Relaxed structures: ZrCuAl2

One point defect at a time was put into ZrCuAl2: Cu-on-Al antisite; Zr vacancy (20-fold site). The perfect cell has 36 atoms. Its lattice was held, and the atoms relaxed.

A neutral Cu-on-Al antisite in ZrCuAl2 (C2/m), 36-atom cell, relaxed in r2SCAN:
36
Lattice="2.6407 -1.5246 -7.9538 -7.922 -4.5738 0 0 9.1476 0" pbc="T T T"
Zr -2.63 -1.513 -7.953
Zr 2.636 7.608 -7.953
Cu -5.234 -3.077 -7.921
Cu -2.644 1.546 -7.934
Cu -0.021 6.091 -7.934
Al -5.278 -1.512 -5.97
Al 0.001 -1.513 -5.963
Al -3.971 0.755 -5.963
Al -1.303 0.756 -5.966
Al 1.311 0.754 -5.97
Al -2.639 3.069 -5.963
Al -1.337 5.325 -5.963
Al 1.334 5.324 -5.966
Al -3.948 -3.819 -5.934
Zr -2.638 -1.523 -4.579
Zr -5.281 3.046 -4.579
Zr 0.006 3.046 -4.583
Cu -5.303 -3.037 -3.99
Cu -2.626 1.534 -3.969
Cu -0.001 6.081 -3.969
Zr -5.273 0.01 -3.379
Zr -0.005 -0.012 -3.379
Zr -2.637 4.571 -3.357
Cu -6.625 -2.273 -1.999
Al -4.036 -2.247 -1.997
Al -2.642 -0.018 -1.995
Al -6.587 2.297 -1.995
Al -3.957 2.332 -1.989
Al -1.222 2.263 -1.986
Al 0.07 4.501 -1.986
Al -5.353 4.619 -1.997
Al -1.358 6.835 -1.989
Cu -5.325 -3.024 -0.015
Cu -2.626 1.531 -0.031
Zr -2.643 4.575 -0.001
Cu 0.002 6.083 -0.031

A neutral Cu-on-Al antisite in ZrCuAl2 (C2/m), 36-atom cell, relaxed in PBEsol:
36
Lattice="2.6301 -1.5183 -7.9095 -7.8904 -4.5555 0.0001 0.0003 9.1105 0" pbc="T T T"
Cu -5.202 -3.071 -7.875
Cu -2.635 1.541 -7.889
Cu -0.022 6.066 -7.889
Al -3.931 -3.805 -5.887
Al -5.257 -1.505 -5.935
Al 0.001 -1.506 -5.925
Al 1.305 0.75 -5.935
Al -3.955 0.752 -5.925
Al -1.297 0.753 -5.929
Al -2.628 3.058 -5.925
Al -1.332 5.302 -5.925
Al 1.329 5.302 -5.929
Zr -2.627 -1.517 -4.554
Zr -5.26 3.033 -4.554
Zr 0.007 3.033 -4.557
Cu -5.287 -3.021 -3.967
Cu -2.614 1.529 -3.946
Cu -0.001 6.055 -3.946
Zr -5.251 0.01 -3.361
Zr -0.005 -0.013 -3.361
Zr -2.625 4.553 -3.336
Cu -6.6 -2.264 -1.994
Al -4.023 -2.235 -1.989
Al -2.632 -0.019 -1.989
Al -6.56 2.288 -1.989
Al -3.941 2.326 -1.982
Al -1.212 2.251 -1.978
Al 0.075 4.479 -1.978
Al -5.336 4.601 -1.989
Al -1.355 6.805 -1.982
Cu -5.312 -3.007 -0.015
Zr -5.249 0.012 -0.001
Cu -2.615 1.523 -0.034
Zr -2.633 4.557 -0.002
Cu 0.003 6.058 -0.034
Zr -0.004 9.095 -0.001

A neutral Zr vacancy (20-fold site) in ZrCuAl2 (C2/m), 36-atom cell, relaxed in r2SCAN:
{"group": "C2/m", "cell": {"a": 9.148, "b": 15.844, "c": 8.518, "beta": 110.97}, "sites": [["Al", "4i", 0.0835, 0.5, 0.246], ["Al", "8j", 0.0858, 0.1696, 0.2518], ["Al", "8j", 0.1626, 0.4145, 0.7484], ["Al", "8j", 0.1695, 0.2508, 0.7562], ["Al", "8j", 0.1702, 0.0837, 0.7452], ["Cu", "2d", 0, 0.5, 0.5], ["Cu", "4h", 0, 0.169, 0.5], ["Cu", "4i", 0.1769, 0.5, 0.998], ["Cu", "8j", 0.1602, 0.1606, 0.9962], ["Zr", "4g", 0, 0.3336, 0], ["Zr", "4i", 0.1392, 0, 0.4193], ["Zr", "8j", 0.1426, 0.3335, 0.4274]]}

A neutral Zr vacancy (20-fold site) in ZrCuAl2 (C2/m), 36-atom cell, relaxed in PBEsol:
{"group": "C2/m", "cell": {"a": 9.11, "b": 15.78, "c": 8.472, "beta": 111.0}, "sites": [["Al", "4i", 0.0836, 0.5, 0.746], ["Al", "8j", 0.0862, 0.1695, 0.7527], ["Al", "8j", 0.1625, 0.4144, 0.2475], ["Al", "8j", 0.1696, 0.2508, 0.2564], ["Al", "8j", 0.17, 0.0835, 0.2445], ["Cu", "2b", 0, 0.5, 0], ["Cu", "4g", 0, 0.169, 0], ["Cu", "4i", 0.1773, 0.5, 0.4977], ["Cu", "8j", 0.1597, 0.1601, 0.4961], ["Zr", "4h", 0, 0.3335, 0.5], ["Zr", "4i", 0.1398, 0, 0.9204], ["Zr", "8j", 0.1424, 0.3334, 0.9273]]}
